Relaxed structures: LiIO3

Films of LiIO3 with (10-10) faces were cut to different thicknesses. Each has the bulk's composition, and bare surfaces. The in-plane lattice was held at the bulk's, and all atoms relaxed.

LiIO3 (P63), relaxed in PBEsol (Quantum ESPRESSO):
{"group": "P6_3", "cell": {"a": 5.399, "c": 5.041}, "sites": [["I", "2b", "1/3", "2/3", 0.0105], ["Li", "2a", 0, 0, 0.0756], ["O", "6c", 0.0699, 0.7323, 0.8348]]}

The (10-10) surface of LiIO3 (P63), 4.7 Å film, relaxed in PBEsol (Quantum ESPRESSO):
10
Lattice="5.3994 0 0 0 5.0398 0 0 0 16.1807" pbc="T T F"
I 4.395 2.426 6.119
O 4.126 4.225 6.294
O 0.759 2.16 6.469
O 3.557 1.813 7.633
Li 1.754 2.431 8.119
Li 3.645 4.951 8.061
O 1.843 4.333 8.547
O 4.641 4.68 9.711
O 1.273 1.705 9.887
I 1.005 4.946 10.062
